In3AlP2Sb2 (Pmm2)

In3AlP2Sb2 was derived from Ga3AlAs2Sb2 (Pmm2; itself made from GaSb by substitution) by replacing As by N, then replacing Ga by In, then replacing N by P.

Structure relaxed by PBEsol in the program VASP. Relaxed separately: the machine-learned potential PET-OMAD-S.

Computing times, on virtual CPUs of a shared server
Method | k-points | One run
PBEsol (VASP) | 6×8×2 | 2.4 min on 2 CPUs
PET-OMAD-S | n/a | under 1 s on 1 CPU
One run is the wall time to compute the 8-atom cell from scratch, at fixed geometry with those k-points, plus any analysis of its bands, orbitals and charges, which differs between methods.

The cell's proportions changed by 32% as it relaxed. The formation energy's elemental references include orthorhombic P.

data_In3AlP2Sb2
_symmetry_space_group_name_H-M 'Pmm2'
_symmetry_Int_Tables_number 25
_cell_length_a 4.285
_cell_length_b 4.328
_cell_length_c 12.226
_cell_angle_alpha 90
_cell_angle_beta 90
_cell_angle_gamma 90
loop_
_atom_site_label
_atom_site_fract_x
_atom_site_fract_y
_atom_site_fract_z
Al1 0 0 0.0131
In1 0.5 0.5 0.7449
In2 0 0 0.5125
In3 0.5 0.5 0.2283
P1 0.5 0 0.6296
P2 0.5 0 0.1114
Sb1 0 0.5 0.8887
Sb2 0 0.5 0.3714

Al has 2 P at 2.46 and 2 Sb at 2.64 Å; In has 2 P at 2.58 to 2.59 and 2 Sb at 2.77 Å.

Property | PBEsol | PET-OMAD-S
Formation energy (eV/atom) | −0.127 | −0.135
Volume per atom (Å³) | 28.34 | 28.28
Bulk modulus (GPa) | n/a | 54

It has no band gap in PBEsol.

At 0 K, PET-OMAD-S finds no imaginary vibration in a supercell of 32 atoms.